Relaxed structures: PdNi3

In PdNi3, every Ni atom was replaced by Mn, Co or Pt. Each began in the structure of PdNi3, and the atoms and the lattice relaxed within its symmetry.

PdNi3 (P4/mmm), spin-polarized, relaxed in PW91 (VASP):
{"group": "P4/mmm", "cell": {"a": 2.621, "c": 7.058}, "sites": [["Ni", "1d", 0.5, 0.5, 0.5], ["Ni", "2g", 0, 0, 0.2701], ["Pd", "1c", 0.5, 0.5, 0]]}

PdCo3 (P4/mmm), spin-polarized, relaxed in PW91 (VASP):
{"group": "P4/mmm", "cell": {"a": 2.605, "c": 7.137}, "sites": [["Co", "1d", 0.5, 0.5, 0.5], ["Co", "2g", 0, 0, 0.2708], ["Pd", "1c", 0.5, 0.5, 0]]}

PdPt3 (P4/mmm), relaxed in PBEsol (Quantum ESPRESSO):
{"group": "P4/mmm", "cell": {"a": 2.76, "c": 7.798}, "sites": [["Pd", "1c", 0.5, 0.5, 0], ["Pt", "1d", 0.5, 0.5, 0.5], ["Pt", "2g", 0, 0, 0.2491]]}

PdPt3 (P4/mmm), relaxed in PW91 (VASP):
{"group": "P4/mmm", "cell": {"a": 2.808, "c": 7.927}, "sites": [["Pd", "1c", 0.5, 0.5, 0], ["Pt", "1d", 0.5, 0.5, 0.5], ["Pt", "2g", 0, 0, 0.2488]]}

PdPt3 (P4/mmm), held on the lattice of PdNi3, relaxed in PBEsol (Quantum ESPRESSO):
{"group": "P4/mmm", "cell": {"a": 2.576, "c": 6.949}, "sites": [["Pd", "1c", 0.5, 0.5, 0], ["Pt", "1d", 0.5, 0.5, 0.5], ["Pt", "2g", 0, 0, 0.2461]]}

PdPt3 (P4/mmm), held on the lattice of PdNi3, relaxed in PW91 (VASP):
{"group": "P4/mmm", "cell": {"a": 2.621, "c": 7.058}, "sites": [["Pd", "1c", 0.5, 0.5, 0], ["Pt", "1d", 0.5, 0.5, 0.5], ["Pt", "2g", 0, 0, 0.2455]]}
